Relaxed structures: HfTi2TaSi8

Hydrostatic pressure was applied to HfTi2TaSi8. The atoms and the lattice relaxed at each pressure.

HfTi2TaSi8 (Pm), at 2 GPa, relaxed in r2SCAN (VASP):
{"group": "Pm", "cell": {"a": 7.11, "b": 3.584, "c": 7.125, "beta": 104.41}, "sites": [["Hf", "1b", 0.4495, 0.5, 0.794], ["Si", "1a", 0.2118, 0, 0.8882], ["Si", "1a", 0.3768, 0, 0.4949], ["Si", "1a", 0.7328, 0, 0.8886], ["Si", "1a", 0.8725, 0, 0.5018], ["Si", "1b", 0.122, 0.5, 0.5009], ["Si", "1b", 0.2809, 0.5, 0.1165], ["Si", "1b", 0.6262, 0.5, 0.4923], ["Si", "1b", 0.7771, 0.5, 0.1172], ["Ta", "1a", 0.0522, 0, 0.2115], ["Ti", "1a", 0.5521, 0, 0.2076], ["Ti", "1b", 0.9461, 0.5, 0.7865]]}

HfTi2TaSi8 (Pm), at 2 GPa, relaxed in PBEsol (VASP):
{"group": "Pm", "cell": {"a": 7.031, "b": 3.577, "c": 7.102, "beta": 104.58}, "sites": [["Hf", "1b", 0.7958, 0.5, 0.45], ["Si", "1a", 0.4949, 0, 0.3768], ["Si", "1a", 0.5027, 0, 0.8726], ["Si", "1a", 0.8837, 0, 0.2105], ["Si", "1a", 0.8839, 0, 0.7317], ["Si", "1b", 0.12, 0.5, 0.2826], ["Si", "1b", 0.1204, 0.5, 0.7771], ["Si", "1b", 0.4922, 0.5, 0.6265], ["Si", "1b", 0.5016, 0.5, 0.1219], ["Ta", "1a", 0.2092, 0, 0.0514], ["Ti", "1a", 0.2067, 0, 0.5522], ["Ti", "1b", 0.7889, 0.5, 0.9467]]}

HfTi2TaSi8 (Pm), at 4 GPa, relaxed in r2SCAN (VASP):
{"group": "Pm", "cell": {"a": 7.078, "b": 3.573, "c": 7.087, "beta": 104.45}, "sites": [["Hf", "1b", 0.7944, 0.5, 0.4496], ["Si", "1a", 0.4947, 0, 0.3768], ["Si", "1a", 0.5021, 0, 0.8726], ["Si", "1a", 0.8874, 0, 0.2117], ["Si", "1a", 0.8876, 0, 0.7324], ["Si", "1b", 0.1172, 0.5, 0.2813], ["Si", "1b", 0.1175, 0.5, 0.777], ["Si", "1b", 0.4923, 0.5, 0.6263], ["Si", "1b", 0.5012, 0.5, 0.1219], ["Ta", "1a", 0.2108, 0, 0.0518], ["Ti", "1a", 0.2071, 0, 0.5522], ["Ti", "1b", 0.7876, 0.5, 0.9464]]}

HfTi2TaSi8 (Pm), at 4 GPa, relaxed in PBEsol (VASP):
{"group": "Pm", "cell": {"a": 6.988, "b": 3.566, "c": 7.079, "beta": 104.62}, "sites": [["Hf", "1b", 0.7963, 0.5, 0.4501], ["Si", "1a", 0.4948, 0, 0.3769], ["Si", "1a", 0.5029, 0, 0.8726], ["Si", "1a", 0.8829, 0, 0.2104], ["Si", "1a", 0.883, 0, 0.7314], ["Si", "1b", 0.1205, 0.5, 0.283], ["Si", "1b", 0.1209, 0.5, 0.777], ["Si", "1b", 0.4922, 0.5, 0.6266], ["Si", "1b", 0.5019, 0.5, 0.1219], ["Ta", "1a", 0.2086, 0, 0.0512], ["Ti", "1a", 0.2062, 0, 0.5521], ["Ti", "1b", 0.7897, 0.5, 0.9468]]}

HfTi2TaSi8 (Pm), at 6 GPa, relaxed in r2SCAN (VASP):
{"group": "Pm", "cell": {"a": 7.034, "b": 3.562, "c": 7.064, "beta": 104.5}, "sites": [["Hf", "1b", 0.7949, 0.5, 0.4498], ["Si", "1a", 0.4948, 0, 0.3768], ["Si", "1a", 0.5023, 0, 0.8726], ["Si", "1a", 0.8865, 0, 0.2115], ["Si", "1a", 0.8867, 0, 0.7322], ["Si", "1b", 0.1177, 0.5, 0.2817], ["Si", "1b", 0.118, 0.5, 0.7769], ["Si", "1b", 0.4923, 0.5, 0.6264], ["Si", "1b", 0.5015, 0.5, 0.1219], ["Ta", "1a", 0.2101, 0, 0.0517], ["Ti", "1a", 0.2066, 0, 0.5521], ["Ti", "1b", 0.7884, 0.5, 0.9466]]}

HfTi2TaSi8 (Pm), at 6 GPa, relaxed in PBEsol (VASP):
{"group": "Pm", "cell": {"a": 6.947, "b": 3.556, "c": 7.058, "beta": 104.66}, "sites": [["Hf", "1b", 0.7967, 0.5, 0.4502], ["Si", "1a", 0.4948, 0, 0.3769], ["Si", "1a", 0.503, 0, 0.8726], ["Si", "1a", 0.882, 0, 0.2103], ["Si", "1a", 0.8822, 0, 0.7312], ["Si", "1b", 0.1211, 0.5, 0.2833], ["Si", "1b", 0.1214, 0.5, 0.7769], ["Si", "1b", 0.4923, 0.5, 0.6266], ["Si", "1b", 0.5022, 0.5, 0.1219], ["Ta", "1a", 0.208, 0, 0.0512], ["Ti", "1a", 0.2057, 0, 0.5519], ["Ti", "1b", 0.7905, 0.5, 0.947]]}

HfTi2TaSi8 (Pm), at 8 GPa, relaxed in r2SCAN (VASP):
{"group": "Pm", "cell": {"a": 6.991, "b": 3.552, "c": 7.044, "beta": 104.54}, "sites": [["Hf", "1b", 0.7954, 0.5, 0.4499], ["Si", "1a", 0.4947, 0, 0.3768], ["Si", "1a", 0.5026, 0, 0.8726], ["Si", "1a", 0.8856, 0, 0.2114], ["Si", "1a", 0.8858, 0, 0.7318], ["Si", "1b", 0.1183, 0.5, 0.2821], ["Si", "1b", 0.1186, 0.5, 0.7768], ["Si", "1b", 0.4924, 0.5, 0.6265], ["Si", "1b", 0.5018, 0.5, 0.1219], ["Ta", "1a", 0.2095, 0, 0.0515], ["Ti", "1a", 0.2061, 0, 0.552], ["Ti", "1b", 0.7893, 0.5, 0.9467]]}

HfTi2TaSi8 (Pm), at 8 GPa, relaxed in PBEsol (VASP):
{"group": "Pm", "cell": {"a": 6.909, "b": 3.545, "c": 7.038, "beta": 104.7}, "sites": [["Hf", "1b", 0.7971, 0.5, 0.4503], ["Si", "1a", 0.4948, 0, 0.377], ["Si", "1a", 0.5032, 0, 0.8726], ["Si", "1a", 0.8813, 0, 0.2101], ["Si", "1a", 0.8815, 0, 0.7309], ["Si", "1b", 0.1216, 0.5, 0.2837], ["Si", "1b", 0.1218, 0.5, 0.7768], ["Si", "1b", 0.4923, 0.5, 0.6267], ["Si", "1b", 0.5024, 0.5, 0.1219], ["Ta", "1a", 0.2075, 0, 0.051], ["Ti", "1a", 0.2053, 0, 0.5519], ["Ti", "1b", 0.7911, 0.5, 0.9472]]}
